Relaxed structures: Pb2HfSnO6

Biaxial strain was applied to Pb2HfSnO6 in the (100) plane. Positive strain is tensile. The atoms and the rest of the lattice relaxed, so that the only stress is the imposed one.

Pb2HfSnO6 (I4/m), -1.6% biaxial strain in the (100) plane, relaxed in PBEsol (VASP):
{"group": "C2/m", "cell": {"a": 8.096, "b": 8.122, "c": 5.637, "beta": 134.11}, "sites": [["Hf", "2b", 0, 0.5, 0], ["O", "4g", 0, 0.2498, 0], ["O", "4i", 0.2036, 0.5, 0.5022], ["O", "4i", 0.204, 0, 0.906], ["Pb", "4h", 0, 0.2501, 0.5], ["Sn", "2a", 0, 0, 0]]}

Pb2HfSnO6 (I4/m), -0.8% biaxial strain in the (100) plane, relaxed in PBEsol (VASP):
{"group": "C2/m", "cell": {"a": 8.098, "b": 8.188, "c": 5.683, "beta": 134.56}, "sites": [["Hf", "2b", 0, 0.5, 0], ["O", "4g", 0, 0.25, 0], ["O", "4i", 0.2027, 0.5, 0.5012], ["O", "4i", 0.2028, 0, 0.9047], ["Pb", "4h", 0, 0.2501, 0.5], ["Sn", "2a", 0, 0, 0]]}

Pb2HfSnO6 (I4/m), +0.8% biaxial strain in the (100) plane, relaxed in PBEsol (VASP):
{"group": "C2/m", "cell": {"a": 8.104, "b": 8.321, "c": 5.688, "beta": 134.56}, "sites": [["Hf", "2b", 0, 0.5, 0], ["O", "4g", 0, 0.2505, 0], ["O", "4i", 0.2018, 0, 0.9027], ["O", "4i", 0.2018, 0.5, 0.5012], ["Pb", "4h", 0, 0.25, 0.5], ["Sn", "2a", 0, 0, 0]]}

Pb2HfSnO6 (I4/m), +1.6% biaxial strain in the (100) plane, relaxed in PBEsol (VASP):
{"group": "C2/m", "cell": {"a": 8.108, "b": 8.387, "c": 5.648, "beta": 134.13}, "sites": [["Hf", "2b", 0, 0.5, 0], ["O", "4g", 0, 0.2508, 0], ["O", "4i", 0.2018, 0.5, 0.5023], ["O", "4i", 0.2019, 0, 0.902], ["Pb", "4h", 0, 0.25, 0.5], ["Sn", "2a", 0, 0, 0]]}

Pb2HfSnO6 (I4/m), +1.6% biaxial strain in the (100) plane, other dimensions held, relaxed in PBEsol (VASP):
{"group": "C2/m", "cell": {"a": 8.166, "b": 8.387, "c": 5.728, "beta": 134.55}, "sites": [["Hf", "2b", 0, 0.5, 0], ["O", "4g", 0, 0.2507, 0], ["O", "4i", 0.203, 0.5, 0.5009], ["O", "4i", 0.2033, 0, 0.9055], ["Pb", "4h", 0, 0.25, 0.5], ["Sn", "2a", 0, 0, 0]]}
